Computed properties of Hf7NbC4 (R3m)

This crystal was modelled from Ti7NbC4 (R3m; itself made from Ti2C by substitution) by replacing Ti by Hf.

GPAW relaxed the cell in PBE, with GPAW's PBE PAW data sets, plane waves to 550 eV, Gaussian smearing of 0.1 eV. A copy was also relaxed with the machine-learned potential SevenNet-l3i5.

Computing times, on virtual CPUs of a shared server
Method | k-points | One run
PBE (GPAW) | 6×6×6 | 3 min on 4 CPUs
r2SCAN (VASP) | 6×6×6 | not given
SevenNet-l3i5 | n/a | under 1 s on 1 CPU
One run is the wall time to compute the 12-atom cell from scratch, at fixed geometry with those k-points, plus any analysis of its bands, orbitals and charges, which differs between methods.

The density of states is a broadened average over interpolated bands, and can be 20% or more from the value at the Fermi level itself. The formation energy's elemental references include diamond-cubic C.

Property | PBE | SevenNet-l3i5
Formation energy (eV/atom) | −0.684 | −0.715
Volume per atom (Å³) | 16.34 | 16.48
Bulk modulus (GPa) | n/a | 137
Density of states within 0.4 eV of E_F (states/eV per atom) | 0.43 | n/a

It has no band gap in PBE, and the states at the Fermi level are mainly Hf d.

At 0 K, SevenNet-l3i5 finds no imaginary vibration at the zone centre.

Trigonal, R3m (No. 160, hexagonal axes), with a = 6.515 Å, c = 16.004 Å
C 3a (0, 0, 0.1252), 9b (0.3295, 0.1647, 0.2929)
Hf 9b (0.3219, 0.1610, 0.0410), 3a (0, 0, 0.8820), 9b (0.1614, 0.3228, 0.2090)
Nb 3a (0, 0, 0.3641)